Relaxed structures: Cu2ZnSnO4

In Cu2ZnSnO4, one Cu atom in 8 (site 1 of 2) was replaced by Mg or In. All runs used one cell of 32 atoms, in which the atoms and the lattice relaxed.

Cu2ZnSnO4 (Pmm2), spin-polarized, relaxed in r2SCAN+D3(BJ)-ATM:
{"group": "Pmm2", "cell": {"a": 5.427, "b": 10.905, "c": 4.153}, "sites": [["Cu", "1a", 0, 0, 0.9194], ["Cu", "1b", 0, 0.5, 0.9195], ["Cu", "1c", 0.5, 0, 0.0328], ["Cu", "1d", 0.5, 0.5, 0.0309], ["O", "4i", 0.2493, 0.3754, 0.9809], ["O", "4i", 0.2495, 0.1245, 0.9821], ["Sn", "2g", 0, 0.25, 0.2536], ["Zn", "2h", 0.5, 0.25, 0.869]]}

Mg substituting for Cu (site 1 of 2) in Cu2ZnSnO4 (Pmm2), 1 in 8, spin-polarized, relaxed in r2SCAN+D3(BJ) (doubtful: the cells may differ in a second way, such as a distortion that only some of them made, so their differences needn't come from the stated change):
{"group": "Amm2", "cell": {"a": 10.857, "b": 10.532, "c": 8.087}, "sites": [["Cu", "2a", 0, 0, 0.7821], ["Cu", "2b", 0.5, 0, 0.1718], ["Cu", "2b", 0.5, 0, 0.7916], ["Cu", "4d", 0, 0.2425, 0.2866], ["Cu", "4e", 0.5, 0.2423, 0.2901], ["Mg", "2a", 0, 0, 0.1463], ["O", "8f", 0.1247, 0.1277, 0.8087], ["O", "8f", 0.1266, 0.1297, 0.2077], ["O", "8f", 0.3745, 0.129, 0.8082], ["O", "8f", 0.3747, 0.1277, 0.2107], ["Sn", "8f", 0.2503, 0.2214, 0.622], ["Zn", "4c", 0.2488, 0, 0.2873], ["Zn", "4c", 0.2513, 0, 0.8755]]}

Mg substituting for Cu (site 1 of 2) in Cu2ZnSnO4 (Pmm2), 1 in 8, spin-polarized, relaxed in rVV10 (doubtful):
{"group": "Amm2", "cell": {"a": 11.105, "b": 10.895, "c": 8.095}, "sites": [["Cu", "2a", 0, 0, 0.7741], ["Cu", "2b", 0.5, 0, 0.1882], ["Cu", "2b", 0.5, 0, 0.7859], ["Cu", "4d", 0, 0.2436, 0.2872], ["Cu", "4e", 0.5, 0.2444, 0.2959], ["Mg", "2a", 0, 0, 0.1583], ["O", "8f", 0.1237, 0.1267, 0.7992], ["O", "8f", 0.1254, 0.1278, 0.2175], ["O", "8f", 0.3759, 0.1266, 0.228], ["O", "8f", 0.3761, 0.1273, 0.803], ["Sn", "8f", 0.2512, 0.2309, 0.6133], ["Zn", "4c", 0.2483, 0, 0.2861], ["Zn", "4c", 0.2503, 0, 0.8557]]}

Mg substituting for Cu (site 1 of 2) in Cu2ZnSnO4 (Pmm2), 1 in 8, spin-polarized, relaxed in r2SCAN+D3(BJ)-ATM (doubtful: the cells may differ in a second way, such as a distortion that only some of them made, so their differences needn't come from the stated change):
{"group": "Amm2", "cell": {"a": 10.87, "b": 10.559, "c": 8.174}, "sites": [["Cu", "2a", 0, 0, 0.783], ["Cu", "2b", 0.5, 0, 0.1741], ["Cu", "2b", 0.5, 0, 0.7914], ["Cu", "4d", 0, 0.2428, 0.2862], ["Cu", "4e", 0.5, 0.2426, 0.29], ["Mg", "2a", 0, 0, 0.1486], ["O", "8f", 0.1247, 0.1277, 0.808], ["O", "8f", 0.1265, 0.1297, 0.2086], ["O", "8f", 0.3746, 0.1289, 0.8075], ["O", "8f", 0.3749, 0.1277, 0.212], ["Sn", "8f", 0.2504, 0.222, 0.6235], ["Zn", "4c", 0.2488, 0, 0.2839], ["Zn", "4c", 0.2512, 0, 0.872]]}

In substituting for Cu (site 1 of 2) in Cu2ZnSnO4 (Pmm2), 1 in 8, spin-polarized, relaxed in r2SCAN+D3(BJ) (doubtful: the cells may differ in a second way, such as a distortion that only some of them made, so their differences needn't come from the stated change):
{"group": "Amm2", "cell": {"a": 10.946, "b": 10.632, "c": 8.01}, "sites": [["Cu", "2a", 0, 0, 0.7838], ["Cu", "2b", 0.5, 0, 0.1713], ["Cu", "2b", 0.5, 0, 0.7859], ["Cu", "4d", 0, 0.2434, 0.296], ["Cu", "4e", 0.5, 0.2418, 0.2892], ["In", "2a", 0, 0, 0.1103], ["O", "8f", 0.1246, 0.1259, 0.8152], ["O", "8f", 0.1274, 0.1296, 0.214], ["O", "8f", 0.3737, 0.1276, 0.2101], ["O", "8f", 0.3751, 0.1286, 0.8033], ["Sn", "8f", 0.2523, 0.2224, 0.6225], ["Zn", "4c", 0.2518, 0, 0.2876], ["Zn", "4c", 0.2548, 0, 0.8713]]}

In substituting for Cu (site 1 of 2) in Cu2ZnSnO4 (Pmm2), 1 in 8, spin-polarized, relaxed in rVV10 (doubtful):
{"group": "Amm2", "cell": {"a": 11.191, "b": 11.008, "c": 7.968}, "sites": [["Cu", "2a", 0, 0, 0.7773], ["Cu", "2b", 0.5, 0, 0.1899], ["Cu", "2b", 0.5, 0, 0.7819], ["Cu", "4d", 0, 0.2446, 0.2947], ["Cu", "4e", 0.5, 0.2445, 0.2965], ["In", "2a", 0, 0, 0.1141], ["O", "8f", 0.124, 0.1253, 0.8046], ["O", "8f", 0.1265, 0.128, 0.2226], ["O", "8f", 0.3751, 0.1265, 0.23], ["O", "8f", 0.3764, 0.1271, 0.7991], ["Sn", "8f", 0.2546, 0.2324, 0.6128], ["Zn", "4c", 0.2505, 0, 0.2902], ["Zn", "4c", 0.2528, 0, 0.8487]]}

In substituting for Cu (site 1 of 2) in Cu2ZnSnO4 (Pmm2), 1 in 8, spin-polarized, relaxed in r2SCAN+D3(BJ)-ATM (doubtful: the cells may differ in a second way, such as a distortion that only some of them made, so their differences needn't come from the stated change):
{"group": "Amm2", "cell": {"a": 10.958, "b": 10.645, "c": 8.079}, "sites": [["Cu", "2a", 0, 0, 0.7865], ["Cu", "2b", 0.5, 0, 0.1722], ["Cu", "2b", 0.5, 0, 0.786], ["Cu", "4d", 0, 0.2433, 0.2956], ["Cu", "4e", 0.5, 0.242, 0.2886], ["In", "2a", 0, 0, 0.1109], ["O", "8f", 0.1245, 0.1259, 0.8155], ["O", "8f", 0.1271, 0.1296, 0.2137], ["O", "8f", 0.3739, 0.1276, 0.2108], ["O", "8f", 0.3752, 0.1285, 0.8029], ["Sn", "8f", 0.2523, 0.2227, 0.6238], ["Zn", "4c", 0.2517, 0, 0.285], ["Zn", "4c", 0.2547, 0, 0.8696]]}
